Crystal record: Fe4Pt4Ni5 (I4/m)

Fe4Pt4Ni5 was derived from Co4Pt4Ni5 (I4/m) by replacing Co by Fe.

How was it computed?
Structure relaxed by PBEsol in a DFT program. Relaxed separately: the machine-learned potential SevenNet-0 and r2SCAN.

Computing times, on virtual CPUs of a shared Intel Xeon server
Method | k-points | One run
PBEsol | 9×9×9 | 1.8 min on 6 CPUs
r2SCAN | 9×9×9 | 2.3 min on 4 CPUs
SevenNet-0 | n/a | under 1 s on 1 CPU
PBEsol+DMFT (w2dynamics) | 10×10×10 | not given
One run is the wall time to compute the 13-atom cell from scratch, at fixed geometry with those k-points, plus any analysis of its bands, orbitals and charges, which differs between methods. DMFT's k-points and times are for primitive cells, which can have fewer atoms, and one run covers its bands and all the iterations of its loop.

Bulk Fe4Pt4Ni5 was computed with parallel spins. At its relaxed geometry under PBEsol, the lower of two antiparallel starts ends within 15 meV per magnetic atom, so the true order is left open.

Where are the atoms?
The crystal is tetragonal (I4/m). Its primitive cell in fractional coordinates:
a, b, c = 3.665, 6.847, 6.847 Å; α, β, γ = 94.11°, 105.52°, 74.48°
Fe 0.6126 0.3094 0.5346
Fe 0.3874 0.6906 0.4654
Fe 0.922 0.4654 0.3094
Fe 0.078 0.5346 0.6906
Ni 0 0 0
Ni 0.4607 0.2312 0.1527
Ni 0.5393 0.7688 0.8473
Ni 0.6919 0.8473 0.2312
Ni 0.3081 0.1527 0.7688
Pt 0.23 0.6238 0.0839
Pt 0.77 0.3762 0.9161
Pt 0.8538 0.9161 0.6238
Pt 0.1462 0.0839 0.3762

What does the calculation predict?
Formation energy (eV/atom): PBEsol gives −0.097, SevenNet-0 gives −0.024, r2SCAN gives −0.166
Spin moment per atom (μB): PBEsol gives 1.19, r2SCAN gives 1.35
Volume per atom (Å³): PBEsol gives 12.27, SevenNet-0 gives 12.08, r2SCAN gives 12.65
Bulk modulus (GPa): SevenNet-0 gives 213

It has no band gap in PBEsol, and the states at the Fermi level are mainly Ni d and Fe d. Dynamical mean-field theory (PBEsol+DMFT in w2dynamics; U = 6.6 eV and J = 0.82 eV on Fe d; U = 8.5 eV and J = 0.93 eV on Ni d) describes the paramagnet at 600 K. Such results depend on U and J. The paramagnet is a bad metal, in which d electrons of Fe scatter too strongly to form quasiparticles, so it has no mass enhancement. It has unscreened d moments of up to 2.3 μB.

What is known of its stability?
At 0 K, SevenNet-0 finds no imaginary vibration in a supercell of 26 atoms.